Relaxed structures: ZrTe

In ZrTe, one Zr atom in 18 was replaced by Sr, Cd or In. All runs used one cell of 36 atoms, in which the atoms and the lattice relaxed.

Sr substituting for Zr in ZrTe (P-6m2), 1 in 18, relaxed in r2SCAN:
{"group": "R3m", "cell": {"a": 11.51, "c": 23.351}, "sites": [["Sr", "3a", 0, 0, 0.0003], ["Te", "9b", 0.2187, 0.4373, 0.7535], ["Te", "9b", 0.2187, 0.4375, 0.5805], ["Te", "9b", 0.2201, 0.11, 0.5829], ["Te", "9b", 0.2215, 0.4429, 0.9169], ["Te", "9b", 0.2216, 0.1108, 0.7508], ["Te", "9b", 0.2221, 0.4442, 0.0823], ["Zr", "3a", 0, 0, 0.1672], ["Zr", "3a", 0, 0, 0.3327], ["Zr", "3a", 0, 0, 0.4988], ["Zr", "3a", 0, 0, 0.6672], ["Zr", "3a", 0, 0, 0.8339], ["Zr", "18c", 0.0001, 0.3308, 0.5], ["Zr", "18c", 0.0055, 0.3351, 0.3333]]}

Sr substituting for Zr in ZrTe (P-6m2), 1 in 18, relaxed in PBEsol:
{"group": "R3m", "cell": {"a": 11.305, "c": 23.217}, "sites": [["Sr", "3a", 0, 0, 0.0003], ["Te", "9b", 0.2188, 0.4375, 0.7532], ["Te", "9b", 0.2188, 0.4376, 0.5807], ["Te", "9b", 0.2199, 0.1099, 0.5828], ["Te", "9b", 0.2214, 0.4428, 0.9169], ["Te", "9b", 0.2214, 0.1107, 0.751], ["Te", "9b", 0.222, 0.444, 0.0822], ["Zr", "3a", 0, 0, 0.167], ["Zr", "3a", 0, 0, 0.3327], ["Zr", "3a", 0, 0, 0.4987], ["Zr", "3a", 0, 0, 0.6673], ["Zr", "3a", 0, 0, 0.8342], ["Zr", "18c", 0.0026, 0.3358, 0.1666], ["Zr", "18c", 0.0055, 0.3357, 0.3333]]}

Sr substituting for Zr in ZrTe (P-6m2), 1 in 18, relaxed in HSE06:
{"group": "R3m", "cell": {"a": 11.4, "c": 23.258}, "sites": [["Sr", "3a", 0, 0, 0.0003], ["Te", "9b", 0.2188, 0.4377, 0.7534], ["Te", "9b", 0.2189, 0.4379, 0.5805], ["Te", "9b", 0.2201, 0.1101, 0.5829], ["Te", "9b", 0.2214, 0.4429, 0.9168], ["Te", "9b", 0.2217, 0.1109, 0.7507], ["Te", "9b", 0.2221, 0.4442, 0.0824], ["Zr", "3a", 0, 0, 0.1672], ["Zr", "3a", 0, 0, 0.3327], ["Zr", "3a", 0, 0, 0.4988], ["Zr", "3a", 0, 0, 0.6672], ["Zr", "3a", 0, 0, 0.8339], ["Zr", "18c", 0.0001, 0.3309, 0.5], ["Zr", "18c", 0.0049, 0.3349, 0.3333]]}

Cd substituting for Zr in ZrTe (P-6m2), 1 in 18, relaxed in r2SCAN:
{"group": "R3m", "cell": {"a": 11.445, "c": 23.341}, "sites": [["Cd", "3a", 0, 0, 0.0007], ["Te", "9b", 0.2212, 0.4424, 0.7536], ["Te", "9b", 0.2214, 0.4428, 0.9173], ["Te", "9b", 0.2216, 0.4433, 0.5801], ["Te", "9b", 0.2218, 0.4435, 0.4161], ["Te", "9b", 0.2218, 0.1109, 0.5836], ["Te", "9b", 0.2222, 0.1111, 0.4159], ["Zr", "3a", 0, 0, 0.1685], ["Zr", "3a", 0, 0, 0.333], ["Zr", "3a", 0, 0, 0.4995], ["Zr", "3a", 0, 0, 0.6669], ["Zr", "3a", 0, 0, 0.8317], ["Zr", "18c", 0.0001, 0.3353, 0.3333], ["Zr", "18c", 0.0009, 0.3321, 0.5]]}

Cd substituting for Zr in ZrTe (P-6m2), 1 in 18, relaxed in PBEsol:
{"group": "R3m", "cell": {"a": 11.237, "c": 23.239}, "sites": [["Cd", "3a", 0, 0, 0.0008], ["Te", "9b", 0.2213, 0.4425, 0.7535], ["Te", "9b", 0.2214, 0.4427, 0.9173], ["Te", "9b", 0.2217, 0.4434, 0.4162], ["Te", "9b", 0.2218, 0.4436, 0.5801], ["Te", "9b", 0.2218, 0.1109, 0.5836], ["Te", "9b", 0.2221, 0.111, 0.4159], ["Zr", "3a", 0, 0, 0.1684], ["Zr", "3a", 0, 0, 0.3329], ["Zr", "3a", 0, 0, 0.4995], ["Zr", "3a", 0, 0, 0.667], ["Zr", "3a", 0, 0, 0.8318], ["Zr", "18c", 0.0008, 0.3319, 0.5], ["Zr", "18c", 0.0025, 0.3337, 0.6667]]}

Cd substituting for Zr in ZrTe (P-6m2), 1 in 18, relaxed in HSE06:
{"group": "R3m", "cell": {"a": 11.334, "c": 23.264}, "sites": [["Cd", "3a", 0, 0, 0.0008], ["Te", "9b", 0.2212, 0.4424, 0.7538], ["Te", "9b", 0.2213, 0.4427, 0.9173], ["Te", "9b", 0.2216, 0.4432, 0.4161], ["Te", "9b", 0.2218, 0.4436, 0.5799], ["Te", "9b", 0.2219, 0.1109, 0.5837], ["Te", "9b", 0.2221, 0.1111, 0.4159], ["Zr", "3a", 0, 0, 0.1686], ["Zr", "3a", 0, 0, 0.3329], ["Zr", "3a", 0, 0, 0.4994], ["Zr", "3a", 0, 0, 0.667], ["Zr", "3a", 0, 0, 0.8316], ["Zr", "18c", 0.0008, 0.3319, 0.5], ["Zr", "18c", 0.0025, 0.3339, 0.6666]]}

In substituting for Zr in ZrTe (P-6m2), 1 in 18, relaxed in r2SCAN:
{"group": "R3m", "cell": {"a": 11.444, "c": 23.421}, "sites": [["In", "3a", 0, 0, 0.0008], ["Te", "9b", 0.2202, 0.4404, 0.7545], ["Te", "9b", 0.2208, 0.4416, 0.5793], ["Te", "9b", 0.2215, 0.4429, 0.9172], ["Te", "9b", 0.2215, 0.1108, 0.5838], ["Te", "9b", 0.2216, 0.1108, 0.4157], ["Te", "9b", 0.2216, 0.4433, 0.4162], ["Zr", "3a", 0, 0, 0.1684], ["Zr", "3a", 0, 0, 0.3327], ["Zr", "3a", 0, 0, 0.4995], ["Zr", "3a", 0, 0, 0.6671], ["Zr", "3a", 0, 0, 0.8317], ["Zr", "18c", 0.0002, 0.3349, 0.3333], ["Zr", "18c", 0.0006, 0.331, 0.4999]]}

In substituting for Zr in ZrTe (P-6m2), 1 in 18, relaxed in PBEsol:
{"group": "R3m", "cell": {"a": 11.237, "c": 23.312}, "sites": [["In", "3a", 0, 0, 0.0009], ["Te", "9b", 0.2201, 0.4402, 0.7543], ["Te", "9b", 0.2208, 0.4416, 0.5795], ["Te", "9b", 0.2214, 0.1107, 0.4157], ["Te", "9b", 0.2215, 0.1107, 0.5839], ["Te", "9b", 0.2215, 0.4429, 0.917], ["Te", "9b", 0.2216, 0.4432, 0.4163], ["Zr", "3a", 0, 0, 0.1681], ["Zr", "3a", 0, 0, 0.3326], ["Zr", "3a", 0, 0, 0.4996], ["Zr", "3a", 0, 0, 0.6672], ["Zr", "3a", 0, 0, 0.832], ["Zr", "18c", 0.0004, 0.3307, 0.4999], ["Zr", "18c", 0.0017, 0.3335, 0.6666]]}

In substituting for Zr in ZrTe (P-6m2), 1 in 18, relaxed in HSE06:
{"group": "R3m", "cell": {"a": 11.331, "c": 23.344}, "sites": [["In", "3a", 0, 0, 0.0009], ["Te", "9b", 0.2202, 0.4404, 0.7546], ["Te", "9b", 0.2209, 0.4418, 0.5792], ["Te", "9b", 0.2214, 0.4428, 0.9172], ["Te", "9b", 0.2215, 0.1108, 0.4157], ["Te", "9b", 0.2215, 0.4431, 0.4162], ["Te", "9b", 0.2216, 0.1108, 0.5839], ["Zr", "3a", 0, 0, 0.1683], ["Zr", "3a", 0, 0, 0.3326], ["Zr", "3a", 0, 0, 0.4995], ["Zr", "3a", 0, 0, 0.6672], ["Zr", "3a", 0, 0, 0.8318], ["Zr", "18c", 0.0006, 0.3308, 0.4999], ["Zr", "18c", 0.002, 0.3337, 0.6666]]}
